Crystal record: Pt2SnSi (Pmc21)

Pt2SnSi was derived from Pt2GeSi (Pmc21; itself made from PtSi by substitution) by replacing Ge by Sn.

How was it computed?
The geometry is from PBEsol (VASP, 500 eV cutoff) under symmetry constraints. Values from the machine-learned potential PET-MAD-S 1.6 follow a separate relaxation.

Computing times, on virtual CPUs of a shared server
Method | k-points | One run
PBEsol (VASP) | 10×6×6 | 2.6 min on 2 CPUs
PET-MAD-S 1.6 | n/a | under 1 s on 1 CPU
One run is the wall time to compute the 8-atom cell from scratch, at fixed geometry with those k-points, plus any analysis of its bands, orbitals and charges, which differs between methods.

The density of states is a broadened average over interpolated bands, and can be 20% or more from the value at the Fermi level itself.

Where are the atoms?
The crystal is orthorhombic (Pmc21). Its primitive cell in POSCAR format:
Pt2SnSi
1.0
3.7642 0 0
0 0 -6.3597
0 5.8108 0
Si Sn Pt
2 2 4
Direct
0.5 0.8688 0.3009
0.5 0.1312 0.8009
0 0.6496 0.6803
0 0.3504 0.1803
0.5 0.3957 0.5243
0 0.0369 0.4945
0.5 0.6043 0.0243
0 0.9631 0.9945

What does the calculation predict?
Formation energy (eV/atom): PBEsol gives −0.566, PET-MAD-S 1.6 gives −0.537
Volume per atom (Å³): PBEsol gives 17.39, PET-MAD-S 1.6 gives 17.81
Bulk modulus (GPa): PET-MAD-S 1.6 gives 85
Density of states at E_F (states/eV per atom): PBEsol gives 0.25

It has no band gap in PBEsol.

What is known of its stability?
At 0 K, PET-MAD-S 1.6 finds no imaginary vibration in a supercell of 64 atoms.